Crystal record: FeCuO (P4/nmm)

The starting structure is a calculated one from the Alexandria database (agm001007690). Relaxed with PBEsol (VASP) in place of PBEsol (our DFT code), this cell has proportions that differ by 12%, so its geometry is uncertain.

The geometry is from PBEsol (our DFT code, 420 eV cutoff) under symmetry constraints. Single-point runs followed with LDA+U (GPAW; U = 5.0 eV on Cu 3d, U = 4.0 eV on Fe 3d).

Computing times, on virtual CPUs of a shared AMD EPYC server
Method | k-points | One run
PBEsol (our DFT code) | 13×13×4 | 33 s on 1 CPU
LDA+U (GPAW) | 13×13×4 | not given
PBEsol+DMFT (w2dynamics) | 18×18×6 | not given
One run is the wall time to compute the 6-atom cell from scratch, at fixed geometry with those k-points, plus any analysis of its bands, orbitals and charges, which differs between methods. DMFT's k-points and times are for primitive cells, which can have fewer atoms, and one run covers its bands and all the iterations of its loop.

PBEsol: This metal's shear constants change too much with the k-mesh or smearing to give. The density of states is a broadened average over interpolated bands, and can be 20% or more from the value at the Fermi level itself. Bulk FeCuO was computed with parallel spins. At its relaxed geometry under PBEsol, the lower of two antiparallel starts ends about 30 meV per magnetic atom lower, so the moment, gap and stability given are not the ground state's.

{"space_group": "P4/nmm (No. 129, origin choice 1)", "abc_angstrom": [2.705, 2.705, 8.396], "angles": [90, 90, 90], "sites": [["O", "2c", 0, 0.5, 0.3738], ["Fe", "2c", 0.5, 0, 0.3162], ["Cu", "2c", 0, 0.5, 0.0915]]}

At 0 K, PBEsol finds no imaginary vibration at the zone centre, though PBEsol in the program VASP finds it unstable in this magnetic order.

Property | PBEsol | LDA+U
Formation energy (eV/atom) | −0.447 | n/a
Spin moment per atom (μB) | 1.03 | 1.35
Volume per atom (Å³) | 10.24 | n/a
Bulk modulus (GPa) | 87 | n/a
Density of states at E_F (states/eV per atom) | 0.65 | 0.45
Highest phonon at Γ (cm⁻¹) | 465 | n/a

It has no band gap in PBEsol, and the states at the Fermi level are mainly Fe d. In VASP, PBEsol gives a spin moment per atom of 1.16 μB, a bulk modulus of 131 GPa and a density of states at E_F of 0.76 states/eV per atom. Local-orbital LDA in the program CP2K has no result, as it didn't converge within the allowed steps. r2SCAN in our DFT code has no result, as it relaxes the crystal to another structure. Dynamical mean-field theory (PBEsol+DMFT in w2dynamics; U = 7.2 eV and J = 0.82 eV on Fe d; a static U of 8 eV on O p) describes the paramagnet at 600 K. Such results depend on U and J, and some true Mott insulators stay metals. The paramagnet is a bad metal, in which d electrons of Fe scatter too strongly to form quasiparticles, so it has no mass enhancement. It has unscreened d moments of up to 3.7 μB.